Relaxed structures: GeSnO2

In GeSnO2, every O atom was replaced by S or Se. Each began in the structure of GeSnO2, and the atoms and the lattice relaxed within its symmetry.

GeSnSe2 (Pma2), relaxed in rev-vdW-DF2 (VASP):
{"group": "Pma2", "cell": {"a": 5.876, "b": 5.952, "c": 5.936}, "sites": [["Ge", "2c", 0.25, 0.2128, 0.224], ["Se", "2c", 0.25, 0.2407, 0.7823], ["Se", "2c", 0.25, 0.7741, 0.2533], ["Sn", "2c", 0.25, 0.7479, 0.7404]]}
